Tetragonal Sc4CSn2 from first principles

The starting structure is a calculated one from the Alexandria database (agm001077567).

How was it computed?
The geometry is from r2SCAN (our DFT code, 500 eV cutoff) under symmetry constraints. Values from PBEsol (our DFT code) and the machine-learned potential PET-MAD-S 1.6 follow a separate relaxation.

Computing times, on virtual CPUs of a shared AMD EPYC server
Method | k-points | One run
r2SCAN (our DFT code) | 6×6×6 | 30 s on 1 CPU
r2SCAN (VASP) | 6×6×6 | not given
PBEsol (our DFT code) | 6×6×6 | 20 s on 1 CPU
MS0 (VASP) | 6×6×6 | not given
r2SCAN+D3(BJ)-ATM (our DFT code) | 6×6×6 | 21 s on 1 CPU
HSE06 (our DFT code) | 4×4×4 | 71 s on 1 CPU
PET-MAD-S 1.6 | n/a | under 1 s on 1 CPU
One run is the wall time to compute the 7-atom cell from scratch, at fixed geometry with those k-points, plus any analysis of its bands, orbitals and charges, which differs between methods. Semilocal runs correct the energies, forces and stresses of HSE06 (our DFT code) for a coarse k-mesh, and a single run's time leaves them out.

The formation energy's elemental references include diamond-cubic C.

What does the calculation predict?
Property | Method and value
Formation energy (eV/atom) | r2SCAN gives −0.893, PBEsol gives −0.809, PET-MAD-S 1.6 gives −0.835
Volume per atom (Å³) | r2SCAN gives 21.15, PBEsol gives 20.53, PET-MAD-S 1.6 gives 21.28
Bulk modulus (GPa) | PBEsol gives 85, PET-MAD-S 1.6 gives 78
Shear modulus (GPa) | PBEsol gives 47, PET-MAD-S 1.6 gives 37
Debye temperature from elasticity (K) | PBEsol gives 373, PET-MAD-S 1.6 gives 332
Highest TO phonon at Γ (cm⁻¹) | PBEsol gives 567, PET-MAD-S 1.6 gives 514

It has no band gap in r2SCAN. It has none in HSE06 either.

What is known of its stability?
At 0 K, PBEsol finds no imaginary vibration at the zone centre.

Where are the atoms?
The crystal is tetragonal (I4/mmm). Its primitive cell in fractional coordinates:
a, b, c = 4.451, 4.451, 8.111 Å; α, β, γ = 105.92°, 74.08°, 90°
C 0 0 0
Sc 0.5 0 0
Sc 0 0.5 0
Sc 0.1547 0.8453 0.6907
Sc 0.8453 0.1547 0.3093
Sn 0.357 0.643 0.2859
Sn 0.643 0.357 0.7141